Monoclinic HfZrS2SeTe from first principles

HfZrS2SeTe was built from Hf2S2SeTe (Cm; itself made from HfS2 by substitution) by making a 1 + 1 superlattice of Hf and Zr (100) planes (on the ordered crystal's own axes).

The geometry is from r2SCAN+D3(BJ) (VASP, 450 eV cutoff) under symmetry constraints. Single-point runs followed with LDA (Quantum ESPRESSO). Values from rev-vdW-DF2 (VASP) follow a separate relaxation.

Computing times, on virtual CPUs of a shared Intel Xeon server
Method | k-points | One run
r2SCAN+D3(BJ) (VASP) | 8×5×8 | not given
r2SCAN+D3(BJ) (GPAW) | 8×5×8 | 36 min on 8 CPUs
rev-vdW-DF2 (VASP) | 8×5×8 | not given
LDA (Quantum ESPRESSO) | 8×5×8 | not given
r2SCAN (VASP) | 8×5×8 | not given
One run is the wall time to compute the 12-atom cell from scratch, at fixed geometry with those k-points, plus any analysis of its bands, orbitals and charges, which differs between methods.

The formation energy's elemental references include the S8 molecule. The density of states is a broadened average over interpolated bands, and can be 20% or more from the value at the Fermi level itself.

data_HfZrS2SeTe
_symmetry_space_group_name_H-M 'Cm'
_symmetry_Int_Tables_number 8
_cell_length_a 26.099
_cell_length_b 3.717
_cell_length_c 6.482
_cell_angle_alpha 90
_cell_angle_beta 103.45
_cell_angle_gamma 90
loop_
_atom_site_label
_atom_site_fract_x
_atom_site_fract_y
_atom_site_fract_z
S1 0.3028 0 0.6272
S2 0.6943 0 0.3557
S3 0.5562 0 0.8907
S4 0.1943 0 0.8608
Se1 0.8109 0 0.1315
Se2 0.4395 0 0.1184
Te1 0.9257 0 0.6047
Te2 0.0762 0 0.4114
Zr1 0.0022 0 0.0055
Zr2 0.5012 0 0.5102
Hf1 0.2487 0 0.244
Hf2 0.7481 0 0.7398

Method | Formation energy (eV/atom) | Volume per atom (Å³) | Density of states within 0.4 eV of E_F (states/eV per atom)
r2SCAN+D3(BJ) | −1.574 | 25.48 | 0.15
rev-vdW-DF2 | −1.405 | 25.04 | 0.20
LDA | n/a | n/a | 0.20

It has no band gap in r2SCAN+D3(BJ).